Relaxed structures: BaSrF4

Films of BaSrF4 with (100) faces were cut to different thicknesses. Each has the bulk's composition, and bare surfaces. Indices refer to the conventional cell of the ordered crystal (Pmn21). The in-plane lattice was held at the bulk's, and all atoms relaxed.

The (100) surface of BaSrF4 (Pmn21), 4.0 Å film, relaxed in PBE (GPAW):
12
Lattice="6.6309 0 0 0 7.7614 0 0 0 15.009" pbc="T T F"
F 0.786 0.971 6.197
F 4.474 3.211 6.516
F 4.472 6.492 6.513
F 1.202 4.849 6.668
Ba 3.296 0.971 6.804
Sr 0 2.91 7.507
Sr 0 6.791 7.502
Ba 3.335 4.852 8.205
F 5.428 0.969 8.341
F 2.159 2.611 8.496
F 2.157 7.092 8.493
F 5.845 4.852 8.812

The (100) surface of BaSrF4 (Pmn21), 6.0 Å film, relaxed in PBE (GPAW):
18
Lattice="6.6309 0 0 0 7.7614 0 0 0 17.0181" pbc="T T F"
F 1.016 1.244 5.574
F 4.311 2.988 6.238
Ba 3.294 0.717 6.438
Sr 0.02 3.054 6.681
F 1.22 5.146 6.847
F 4.69 6.444 6.921
F 5.603 1.264 8.509
F 1.797 2.496 8.509
F 5.777 4.271 8.509
Ba 3.258 4.745 8.509
Sr 6.542 6.631 8.509
F 2.254 7.382 8.509
F 4.69 6.444 10.097
F 1.22 5.146 10.171
Sr 0.02 3.054 10.337
Ba 3.294 0.717 10.58
F 4.311 2.988 10.78
F 1.016 1.244 11.445

The (100) surface of BaSrF4 (Pmn21), 8.0 Å film, relaxed in PBE (GPAW):
24
Lattice="6.6309 0 0 0 7.7614 0 0 0 19.0271" pbc="T T F"
F 0.847 0.835 6.199
F 4.457 3.174 6.21
Ba 3.438 0.841 6.504
F 1.314 5.108 6.794
F 4.81 6.464 6.786
Sr 0.093 3.027 6.989
Sr 0.159 6.964 8.054
F 5.325 1.301 8.263
F 2.124 2.459 8.291
Ba 3.467 4.742 8.335
F 2.555 7.213 8.481
F 6.063 4.441 8.803
F 0.568 0.56 10.224
F 4.076 3.332 10.546
Ba 3.164 0.861 10.692
F 4.507 6.339 10.736
F 1.306 5.182 10.764
Sr 6.472 3.083 10.973
Sr 6.538 6.908 12.038
F 5.317 1.227 12.233
F 1.821 2.583 12.241
Ba 3.193 4.722 12.523
F 5.784 4.715 12.828
F 2.174 7.055 12.817
